Computed properties of Mn2Co2PdPt5Ni6 (Fmm2)

Mn2Co2PdPt5Ni6 was derived from MnFePt3Ni3 (Pmmm; itself made from Ni3Fe by substitution) by replacing 16.7% of the Pt by Pd in an ordered pattern, then replacing Fe by Co.

The geometry is from r2SCAN (VASP, 500 eV cutoff) under symmetry constraints. Values from PBEsol (VASP) and the machine-learned potential PET-OMat-S follow a separate relaxation.

Computing times, on virtual CPUs of a shared Intel Xeon server
Method | k-points | One run
r2SCAN (VASP) | 6×6×6 | not given
PBEsol (VASP) | 6×6×6 | not given
PET-OMat-S | n/a | under 1 s on 1 CPU
PBEsol+DMFT (w2dynamics) | 8×8×8 | 32 min on 16 CPUs
One run is the wall time to compute the 16-atom cell from scratch, at fixed geometry with those k-points, plus any analysis of its bands, orbitals and charges, which differs between methods. DMFT's k-points and times are for primitive cells, which can have fewer atoms, and one run covers its bands and all the iterations of its loop.

r2SCAN tends to overstate a metal's moments. The formation energy's elemental references include antiferromagnetic fcc Mn. The density of states is a broadened average over interpolated bands, and can be 20% or more from the value at the Fermi level itself. The spins were started parallel, and another order may lie lower.

The crystal is orthorhombic, Fmm2 (No. 42), with a = 7.306 Å, b = 7.521 Å, c = 15.106 Å. Its sites are Mn 8d (0.250, 0, 0.2500); Co 8d (0.249, 0, 0.5000); Ni 8b (1/4, 1/4, 0.3821), 8c (0, 0.250, 0.0001), 8b (1/4, 1/4, 0.1179); Pd 4a (0, 0, 0.8823); Pt 4a (0, 0, 0.3827), 8c (0, 0.250, 0.2503), 4a (0, 0, 0.1163), 4a (0, 0, 0.6180).

At 0 K, PET-OMat-S finds no imaginary vibration in a supercell of 64 atoms.

Formation energy (eV/atom): r2SCAN gives −0.253, PBEsol gives −0.124, PET-OMat-S gives −0.156
Spin moment per atom (μB): r2SCAN gives 1.20, PBEsol gives 1.06
Volume per atom (Å³): r2SCAN gives 12.97, PBEsol gives 12.54, PET-OMat-S gives 13.08
Bulk modulus (GPa): PET-OMat-S gives 179
Density of states within 0.4 eV of E_F (states/eV per atom): r2SCAN gives 0.71, PBEsol gives 1.14

It has no band gap in r2SCAN. Dynamical mean-field theory (PBEsol+DMFT in w2dynamics; U = 7.3 eV and J = 0.88 eV on Co d; U = 6 eV and J = 0.76 eV on Mn d; U = 8.5 eV and J = 0.93 eV on Ni d; U = 5.1 eV and J = 0.7 eV on Pd d) describes the paramagnet at 600 K. Such results depend on U and J. The paramagnet is a metal whose carriers scatter off the localised d electrons of Mn, so no mass enhancement is given. It has unscreened d moments of up to 3.9 μB.